Relaxed structures: Hg2ZnSeTe2

A uniaxial stress strained Hg2ZnSeTe2 along [100]. Positive strain is tensile. Indices refer to the conventional cell of the ordered crystal (Imm2). On the tetragonal axes of the simpler crystal in which Se and Te aren't told apart, [100] is of the type <100>. The atoms and the rest of the lattice relaxed, so that the only stress is the imposed one.

Hg2ZnSeTe2 (Imm2), relaxed in r2SCAN (our DFT code):
{"group": "Imm2", "cell": {"a": 4.414, "b": 4.452, "c": 18.907}, "sites": [["Hg", "2a", 0, 0, 0.6712], ["Hg", "2a", 0, 0, 0.9876], ["Se", "2b", 0, 0.5, 0.9064], ["Te", "2b", 0, 0.5, 0.2642], ["Te", "2b", 0, 0.5, 0.58], ["Zn", "2a", 0, 0, 0.3406]]}

Hg2ZnSeTe2 (Imm2), relaxed in LDA (VASP):
{"group": "Imm2", "cell": {"a": 4.346, "b": 4.381, "c": 18.53}, "sites": [["Hg", "2a", 0, 0, 0.6713], ["Hg", "2a", 0, 0, 0.9875], ["Se", "2b", 0, 0.5, 0.9063], ["Te", "2b", 0, 0.5, 0.2642], ["Te", "2b", 0, 0.5, 0.58], ["Zn", "2a", 0, 0, 0.3406]]}

Hg2ZnSeTe2 (Imm2), relaxed in SOGGA11 (VASP):
{"group": "Imm2", "cell": {"a": 4.527, "b": 4.558, "c": 19.618}, "sites": [["Hg", "2b", 0, 0.5, 0.6712], ["Hg", "2b", 0, 0.5, 0.9887], ["Se", "2a", 0, 0, 0.9065], ["Te", "2a", 0, 0, 0.2633], ["Te", "2a", 0, 0, 0.5803], ["Zn", "2b", 0, 0.5, 0.34]]}

Hg2ZnSeTe2 (Imm2), relaxed in r2SCAN+D3(BJ)+SOC (our DFT code):
{"group": "Imm2", "cell": {"a": 4.382, "b": 4.416, "c": 18.723}, "sites": [["Hg", "2b", 0, 0.5, 0.6711], ["Hg", "2b", 0, 0.5, 0.9877], ["Se", "2a", 0, 0, 0.9067], ["Te", "2a", 0, 0, 0.2638], ["Te", "2a", 0, 0, 0.5799], ["Zn", "2b", 0, 0.5, 0.3408]]}

Hg2ZnSeTe2 (Imm2), relaxed in CAM-B3LYP (our DFT code):
{"group": "Imm2", "cell": {"a": 4.437, "b": 4.447, "c": 18.941}, "sites": [["Hg", "2b", 0, 0.5, 0.671], ["Hg", "2b", 0, 0.5, 0.989], ["Se", "2a", 0, 0, 0.9074], ["Te", "2a", 0, 0, 0.2626], ["Te", "2a", 0, 0, 0.5799], ["Zn", "2b", 0, 0.5, 0.3401]]}

Hg2ZnSeTe2 (Imm2), relaxed in HSE06 (our DFT code):
{"group": "Imm2", "cell": {"a": 4.435, "b": 4.447, "c": 18.863}, "sites": [["Hg", "2a", 0, 0, 0.671], ["Hg", "2a", 0, 0, 0.9886], ["Se", "2b", 0, 0.5, 0.9073], ["Te", "2b", 0, 0.5, 0.2628], ["Te", "2b", 0, 0.5, 0.5798], ["Zn", "2a", 0, 0, 0.3406]]}

Hg2ZnSeTe2 (Imm2), -1.2% uniaxial strain along [100], relaxed in r2SCAN (our DFT code):
{"group": "Imm2", "cell": {"a": 4.361, "b": 4.451, "c": 19.058}, "sites": [["Hg", "2a", 0, 0, 0.6708], ["Hg", "2a", 0, 0, 0.9872], ["Se", "2b", 0, 0.5, 0.9068], ["Te", "2b", 0, 0.5, 0.2644], ["Te", "2b", 0, 0.5, 0.5804], ["Zn", "2a", 0, 0, 0.3403]]}

Hg2ZnSeTe2 (Imm2), -1.2% uniaxial strain along [100], relaxed in PBEsol (our DFT code):
{"group": "Imm2", "cell": {"a": 4.331, "b": 4.418, "c": 18.855}, "sites": [["Hg", "2b", 0, 0.5, 0.6706], ["Hg", "2b", 0, 0.5, 0.9873], ["Se", "2a", 0, 0, 0.9071], ["Te", "2a", 0, 0, 0.2642], ["Te", "2a", 0, 0, 0.5805], ["Zn", "2b", 0, 0.5, 0.3403]]}

Hg2ZnSeTe2 (Imm2), -1.2% uniaxial strain along [100], relaxed in LDA (VASP):
{"group": "Imm2", "cell": {"a": 4.294, "b": 4.38, "c": 18.684}, "sites": [["Hg", "2b", 0, 0.5, 0.6708], ["Hg", "2b", 0, 0.5, 0.9872], ["Se", "2a", 0, 0, 0.9068], ["Te", "2a", 0, 0, 0.2645], ["Te", "2a", 0, 0, 0.5805], ["Zn", "2b", 0, 0.5, 0.3403]]}

Hg2ZnSeTe2 (Imm2), -1.2% uniaxial strain along [100], relaxed in SOGGA11 (VASP):
{"group": "Imm2", "cell": {"a": 4.472, "b": 4.558, "c": 19.746}, "sites": [["Hg", "2b", 0, 0.5, 0.6708], ["Hg", "2b", 0, 0.5, 0.9884], ["Se", "2a", 0, 0, 0.9068], ["Te", "2a", 0, 0, 0.2636], ["Te", "2a", 0, 0, 0.5807], ["Zn", "2b", 0, 0.5, 0.3397]]}

Hg2ZnSeTe2 (Imm2), -1.2% uniaxial strain along [100], relaxed in r2SCAN+D3(BJ)+SOC (our DFT code):
{"group": "Imm2", "cell": {"a": 4.329, "b": 4.416, "c": 18.877}, "sites": [["Hg", "2a", 0, 0, 0.6706], ["Hg", "2a", 0, 0, 0.9873], ["Se", "2b", 0, 0.5, 0.9072], ["Te", "2b", 0, 0.5, 0.2641], ["Te", "2b", 0, 0.5, 0.5804], ["Zn", "2a", 0, 0, 0.3405]]}

Hg2ZnSeTe2 (Imm2), -1.2% uniaxial strain along [100], relaxed in CAM-B3LYP (our DFT code):
{"group": "Imm2", "cell": {"a": 4.384, "b": 4.447, "c": 19.077}, "sites": [["Hg", "2b", 0, 0.5, 0.6706], ["Hg", "2b", 0, 0.5, 0.9887], ["Se", "2a", 0, 0, 0.9077], ["Te", "2a", 0, 0, 0.2628], ["Te", "2a", 0, 0, 0.5802], ["Zn", "2b", 0, 0.5, 0.3399]]}

Hg2ZnSeTe2 (Imm2), -1.2% uniaxial strain along [100], relaxed in HSE06 (our DFT code):
{"group": "Imm2", "cell": {"a": 4.382, "b": 4.447, "c": 19.005}, "sites": [["Hg", "2b", 0, 0.5, 0.6705], ["Hg", "2b", 0, 0.5, 0.9883], ["Se", "2a", 0, 0, 0.9077], ["Te", "2a", 0, 0, 0.2631], ["Te", "2a", 0, 0, 0.5802], ["Zn", "2b", 0, 0.5, 0.3403]]}

Hg2ZnSeTe2 (Imm2), -2.4% uniaxial strain along [100], relaxed in r2SCAN (our DFT code):
{"group": "Imm2", "cell": {"a": 4.308, "b": 4.451, "c": 19.205}, "sites": [["Hg", "2b", 0, 0.5, 0.6703], ["Hg", "2b", 0, 0.5, 0.9869], ["Se", "2a", 0, 0, 0.9073], ["Te", "2a", 0, 0, 0.2647], ["Te", "2a", 0, 0, 0.5809], ["Zn", "2b", 0, 0.5, 0.34]]}

Hg2ZnSeTe2 (Imm2), -2.4% uniaxial strain along [100], relaxed in PBEsol (our DFT code):
{"group": "Imm2", "cell": {"a": 4.278, "b": 4.418, "c": 19.003}, "sites": [["Hg", "2b", 0, 0.5, 0.6701], ["Hg", "2b", 0, 0.5, 0.9869], ["Se", "2a", 0, 0, 0.9075], ["Te", "2a", 0, 0, 0.2645], ["Te", "2a", 0, 0, 0.5809], ["Zn", "2b", 0, 0.5, 0.34]]}

Hg2ZnSeTe2 (Imm2), -2.4% uniaxial strain along [100], relaxed in LDA (VASP):
{"group": "Imm2", "cell": {"a": 4.242, "b": 4.381, "c": 18.831}, "sites": [["Hg", "2b", 0, 0.5, 0.6703], ["Hg", "2b", 0, 0.5, 0.9868], ["Se", "2a", 0, 0, 0.9072], ["Te", "2a", 0, 0, 0.2648], ["Te", "2a", 0, 0, 0.581], ["Zn", "2b", 0, 0.5, 0.3399]]}

Hg2ZnSeTe2 (Imm2), -2.4% uniaxial strain along [100], relaxed in SOGGA11 (VASP):
{"group": "Imm2", "cell": {"a": 4.418, "b": 4.559, "c": 19.876}, "sites": [["Hg", "2b", 0, 0.5, 0.6705], ["Hg", "2b", 0, 0.5, 0.9881], ["Se", "2a", 0, 0, 0.9071], ["Te", "2a", 0, 0, 0.2638], ["Te", "2a", 0, 0, 0.5811], ["Zn", "2b", 0, 0.5, 0.3394]]}

Hg2ZnSeTe2 (Imm2), -2.4% uniaxial strain along [100], relaxed in r2SCAN+D3(BJ)+SOC (our DFT code):
{"group": "Imm2", "cell": {"a": 4.277, "b": 4.416, "c": 19.027}, "sites": [["Hg", "2a", 0, 0, 0.6701], ["Hg", "2a", 0, 0, 0.9869], ["Se", "2b", 0, 0.5, 0.9076], ["Te", "2b", 0, 0.5, 0.2644], ["Te", "2b", 0, 0.5, 0.5808], ["Zn", "2a", 0, 0, 0.3401]]}

Hg2ZnSeTe2 (Imm2), -2.4% uniaxial strain along [100], relaxed in CAM-B3LYP (our DFT code):
{"group": "Imm2", "cell": {"a": 4.331, "b": 4.447, "c": 19.213}, "sites": [["Hg", "2a", 0, 0, 0.6701], ["Hg", "2a", 0, 0, 0.9883], ["Se", "2b", 0, 0.5, 0.9081], ["Te", "2b", 0, 0.5, 0.2632], ["Te", "2b", 0, 0.5, 0.5807], ["Zn", "2a", 0, 0, 0.3396]]}

Hg2ZnSeTe2 (Imm2), -2.4% uniaxial strain along [100], relaxed in HSE06 (our DFT code):
{"group": "Imm2", "cell": {"a": 4.329, "b": 4.447, "c": 19.148}, "sites": [["Hg", "2b", 0, 0.5, 0.6701], ["Hg", "2b", 0, 0.5, 0.9879], ["Se", "2a", 0, 0, 0.9081], ["Te", "2a", 0, 0, 0.2634], ["Te", "2a", 0, 0, 0.5807], ["Zn", "2b", 0, 0.5, 0.3399]]}

Hg2ZnSeTe2 (Imm2), -3.6% uniaxial strain along [100], relaxed in r2SCAN (our DFT code):
{"group": "Imm2", "cell": {"a": 4.255, "b": 4.451, "c": 19.349}, "sites": [["Hg", "2a", 0, 0, 0.6698], ["Hg", "2a", 0, 0, 0.9865], ["Se", "2b", 0, 0.5, 0.9077], ["Te", "2b", 0, 0.5, 0.2651], ["Te", "2b", 0, 0.5, 0.5813], ["Zn", "2a", 0, 0, 0.3397]]}

Hg2ZnSeTe2 (Imm2), -3.6% uniaxial strain along [100], relaxed in PBEsol (our DFT code):
{"group": "Imm2", "cell": {"a": 4.226, "b": 4.419, "c": 19.147}, "sites": [["Hg", "2a", 0, 0, 0.6696], ["Hg", "2a", 0, 0, 0.9865], ["Se", "2b", 0, 0.5, 0.908], ["Te", "2b", 0, 0.5, 0.2649], ["Te", "2b", 0, 0.5, 0.5814], ["Zn", "2a", 0, 0, 0.3396]]}

Hg2ZnSeTe2 (Imm2), -3.6% uniaxial strain along [100], relaxed in LDA (VASP):
{"group": "Imm2", "cell": {"a": 4.19, "b": 4.382, "c": 18.975}, "sites": [["Hg", "2b", 0, 0.5, 0.6698], ["Hg", "2b", 0, 0.5, 0.9864], ["Se", "2a", 0, 0, 0.9077], ["Te", "2a", 0, 0, 0.2652], ["Te", "2a", 0, 0, 0.5814], ["Zn", "2b", 0, 0.5, 0.3396]]}

Hg2ZnSeTe2 (Imm2), -3.6% uniaxial strain along [100], relaxed in SOGGA11 (VASP):
{"group": "Imm2", "cell": {"a": 4.364, "b": 4.559, "c": 20.007}, "sites": [["Hg", "2b", 0, 0.5, 0.6701], ["Hg", "2b", 0, 0.5, 0.9878], ["Se", "2a", 0, 0, 0.9074], ["Te", "2a", 0, 0, 0.2641], ["Te", "2a", 0, 0, 0.5815], ["Zn", "2b", 0, 0.5, 0.339]]}

Hg2ZnSeTe2 (Imm2), -3.6% uniaxial strain along [100], relaxed in r2SCAN+D3(BJ)+SOC (our DFT code):
{"group": "Imm2", "cell": {"a": 4.224, "b": 4.417, "c": 19.173}, "sites": [["Hg", "2a", 0, 0, 0.6696], ["Hg", "2a", 0, 0, 0.9865], ["Se", "2b", 0, 0.5, 0.9081], ["Te", "2b", 0, 0.5, 0.2647], ["Te", "2b", 0, 0.5, 0.5813], ["Zn", "2a", 0, 0, 0.3398]]}

Hg2ZnSeTe2 (Imm2), -3.6% uniaxial strain along [100], relaxed in CAM-B3LYP (our DFT code):
{"group": "Imm2", "cell": {"a": 4.278, "b": 4.449, "c": 19.344}, "sites": [["Hg", "2a", 0, 0, 0.6697], ["Hg", "2a", 0, 0, 0.9879], ["Se", "2b", 0, 0.5, 0.9085], ["Te", "2b", 0, 0.5, 0.2635], ["Te", "2b", 0, 0.5, 0.5811], ["Zn", "2a", 0, 0, 0.3393]]}

Hg2ZnSeTe2 (Imm2), -3.6% uniaxial strain along [100], relaxed in HSE06 (our DFT code):
{"group": "Imm2", "cell": {"a": 4.276, "b": 4.448, "c": 19.287}, "sites": [["Hg", "2a", 0, 0, 0.6696], ["Hg", "2a", 0, 0, 0.9875], ["Se", "2b", 0, 0.5, 0.9085], ["Te", "2b", 0, 0.5, 0.2637], ["Te", "2b", 0, 0.5, 0.5811], ["Zn", "2a", 0, 0, 0.3396]]}

Hg2ZnSeTe2 (Imm2), -3.6% uniaxial strain along [100], other dimensions held, relaxed in r2SCAN (our DFT code):
{"group": "Imm2", "cell": {"a": 4.255, "b": 4.452, "c": 18.906}, "sites": [["Hg", "2a", 0, 0, 0.6698], ["Hg", "2a", 0, 0, 0.986], ["Se", "2b", 0, 0.5, 0.9076], ["Te", "2b", 0, 0.5, 0.2655], ["Te", "2b", 0, 0.5, 0.5813], ["Zn", "2a", 0, 0, 0.3398]]}

Hg2ZnSeTe2 (Imm2), -3.6% uniaxial strain along [100], other dimensions held, relaxed in PBEsol (our DFT code):
{"group": "Imm2", "cell": {"a": 4.226, "b": 4.418, "c": 18.704}, "sites": [["Hg", "2a", 0, 0, 0.6697], ["Hg", "2a", 0, 0, 0.986], ["Se", "2b", 0, 0.5, 0.9078], ["Te", "2b", 0, 0.5, 0.2654], ["Te", "2b", 0, 0.5, 0.5814], ["Zn", "2a", 0, 0, 0.3397]]}

Hg2ZnSeTe2 (Imm2), -3.6% uniaxial strain along [100], other dimensions held, relaxed in LDA (VASP):
{"group": "Imm2", "cell": {"a": 4.19, "b": 4.381, "c": 18.528}, "sites": [["Hg", "2a", 0, 0, 0.6698], ["Hg", "2a", 0, 0, 0.9858], ["Se", "2b", 0, 0.5, 0.9075], ["Te", "2b", 0, 0.5, 0.2657], ["Te", "2b", 0, 0.5, 0.5814], ["Zn", "2a", 0, 0, 0.3397]]}

Hg2ZnSeTe2 (Imm2), -3.6% uniaxial strain along [100], other dimensions held, relaxed in SOGGA11 (VASP):
{"group": "Imm2", "cell": {"a": 4.364, "b": 4.559, "c": 19.618}, "sites": [["Hg", "2b", 0, 0.5, 0.6699], ["Hg", "2b", 0, 0.5, 0.9875], ["Se", "2a", 0, 0, 0.9075], ["Te", "2a", 0, 0, 0.2643], ["Te", "2a", 0, 0, 0.5814], ["Zn", "2b", 0, 0.5, 0.3394]]}

Hg2ZnSeTe2 (Imm2), -3.6% uniaxial strain along [100], other dimensions held, relaxed in r2SCAN+D3(BJ)+SOC (our DFT code):
{"group": "Imm2", "cell": {"a": 4.224, "b": 4.416, "c": 18.723}, "sites": [["Hg", "2b", 0, 0.5, 0.6696], ["Hg", "2b", 0, 0.5, 0.986], ["Se", "2a", 0, 0, 0.908], ["Te", "2a", 0, 0, 0.2652], ["Te", "2a", 0, 0, 0.5813], ["Zn", "2b", 0, 0.5, 0.3399]]}

Hg2ZnSeTe2 (Imm2), -3.6% uniaxial strain along [100], other dimensions held, relaxed in CAM-B3LYP (our DFT code):
{"group": "Imm2", "cell": {"a": 4.278, "b": 4.448, "c": 18.939}, "sites": [["Hg", "2b", 0, 0.5, 0.6697], ["Hg", "2b", 0, 0.5, 0.9875], ["Se", "2a", 0, 0, 0.9084], ["Te", "2a", 0, 0, 0.2639], ["Te", "2a", 0, 0, 0.5811], ["Zn", "2b", 0, 0.5, 0.3395]]}

Hg2ZnSeTe2 (Imm2), -3.6% uniaxial strain along [100], other dimensions held, relaxed in HSE06 (our DFT code):
{"group": "Imm2", "cell": {"a": 4.276, "b": 4.448, "c": 18.861}, "sites": [["Hg", "2a", 0, 0, 0.6696], ["Hg", "2a", 0, 0, 0.987], ["Se", "2b", 0, 0.5, 0.9084], ["Te", "2b", 0, 0.5, 0.2642], ["Te", "2b", 0, 0.5, 0.5811], ["Zn", "2a", 0, 0, 0.3397]]}
